Relaxed structures: Co2AlSi

In Co2AlSi, a fraction x of the Co atoms was replaced by Fe. Every composition used one cell of 12 atoms with 6 of these sites, and the atoms and the lattice relaxed.

Co2AlSi (Immm), spin-polarized, relaxed in r2SCAN:
{"group": "Immm", "cell": {"a": 3.938, "b": 3.939, "c": 5.568}, "sites": [["Al", "2a", 0, 0, 0], ["Co", "4j", 0, 0.5, 0.25], ["Si", "2c", 0, 0, 0.5]]}

Co2AlSi (started in Immm), spin-polarized, relaxed in PBEsol:
{"group": "I4/mmm", "cell": {"a": 3.934, "c": 5.56}, "sites": [["Al", "2a", 0, 0, 0], ["Co", "4d", 0, 0.5, 0.25], ["Si", "2b", 0, 0, 0.5]]}

Co2AlSi (Immm), spin-polarized, relaxed in HSE12s (doubtful):
{"group": "Immm", "cell": {"a": 3.953, "b": 3.96, "c": 5.591}, "sites": [["Al", "2a", 0, 0, 0], ["Co", "4j", 0, 0.5, 0.2499], ["Si", "2c", 0, 0, 0.5]]}

Co2AlSi (started in Immm), spin-polarized, relaxed in HSE06:
{"group": "I4/mmm", "cell": {"a": 3.938, "c": 5.576}, "sites": [["Al", "2a", 0, 0, 0], ["Co", "4d", 0, 0.5, 0.25], ["Si", "2b", 0, 0, 0.5]]}

FeCo5Al3Si3 (Imm2), spin-polarized, relaxed in PBEsol:
{"group": "Imm2", "cell": {"a": 3.933, "b": 11.8, "c": 5.54}, "sites": [["Al", "2b", 0, 0.5, 0.0008], ["Al", "4d", 0, 0.1666, 0.9996], ["Co", "2a", 0, 0, 0.7507], ["Co", "4d", 0, 0.3325, 0.2498], ["Co", "4d", 0, 0.333, 0.7497], ["Fe", "2a", 0, 0, 0.2502], ["Si", "2b", 0, 0.5, 0.5033], ["Si", "4d", 0, 0.1656, 0.4984]]}

Fe4Co2Al3Si3 (Imm2), relaxed in PBEsol:
{"group": "Imm2", "cell": {"a": 3.918, "b": 11.749, "c": 5.542}, "sites": [["Al", "2b", 0, 0.5, 0.0017], ["Al", "4d", 0, 0.1658, 0.9991], ["Co", "4d", 0, 0.3334, 0.75], ["Fe", "2a", 0, 0, 0.2496], ["Fe", "2a", 0, 0, 0.7499], ["Fe", "4d", 0, 0.3307, 0.2503], ["Si", "2b", 0, 0.5, 0.4948], ["Si", "4d", 0, 0.1647, 0.5026]]}

Fe4Co2Al3Si3 (Imm2), relaxed in HSE12s:
{"group": "Imm2", "cell": {"a": 3.879, "b": 11.645, "c": 5.489}, "sites": [["Al", "2a", 0, 0, 0.0027], ["Al", "4d", 0, 0.3346, 0.9986], ["Co", "4d", 0, 0.1665, 0.7502], ["Fe", "2b", 0, 0.5, 0.2498], ["Fe", "2b", 0, 0.5, 0.7497], ["Fe", "4d", 0, 0.1695, 0.2501], ["Si", "2a", 0, 0, 0.4932], ["Si", "4d", 0, 0.3357, 0.5034]]}

Fe4Co2Al3Si3 (Imm2), relaxed in HSE06:
{"group": "Imm2", "cell": {"a": 3.896, "b": 11.69, "c": 5.512}, "sites": [["Al", "2b", 0, 0.5, 0.0026], ["Al", "4d", 0, 0.1654, 0.9986], ["Co", "4d", 0, 0.3335, 0.7501], ["Fe", "2a", 0, 0, 0.2498], ["Fe", "2a", 0, 0, 0.7498], ["Fe", "4d", 0, 0.3304, 0.2501], ["Si", "2b", 0, 0.5, 0.4934], ["Si", "4d", 0, 0.1642, 0.5033]]}

Fe5CoAl3Si3 (Imm2), relaxed in PBEsol:
{"group": "Imm2", "cell": {"a": 3.921, "b": 11.759, "c": 5.546}, "sites": [["Al", "2b", 0, 0.5, 0.9986], ["Al", "4d", 0, 0.1673, 0.0007], ["Co", "2a", 0, 0, 0.75], ["Fe", "2a", 0, 0, 0.2506], ["Fe", "4d", 0, 0.3334, 0.75], ["Fe", "4d", 0, 0.3354, 0.2498], ["Si", "2b", 0, 0.5, 0.5051], ["Si", "4d", 0, 0.1685, 0.4975]]}

Fe2AlSi (Fm-3m), relaxed in r2SCAN:
{"group": "Fm-3m", "cell": {"a": 5.549}, "sites": [["Al", "4a", 0, 0, 0], ["Fe", "8c", 0.25, 0.25, 0.25], ["Si", "4b", 0, 0, 0.5]]}

Fe2AlSi (Fm-3m), relaxed in HSE12s:
{"group": "Fm-3m", "cell": {"a": 5.502}, "sites": [["Al", "4a", 0, 0, 0], ["Fe", "8c", 0.25, 0.25, 0.25], ["Si", "4b", 0, 0, 0.5]]}

Fe2AlSi (started in Fm-3m), relaxed in HSE06:
{"group": "Immm", "cell": {"a": 3.903, "b": 3.907, "c": 5.522}, "sites": [["Al", "2a", 0, 0, 0], ["Fe", "4j", 0, 0.5, 0.25], ["Si", "2c", 0, 0, 0.5]]}
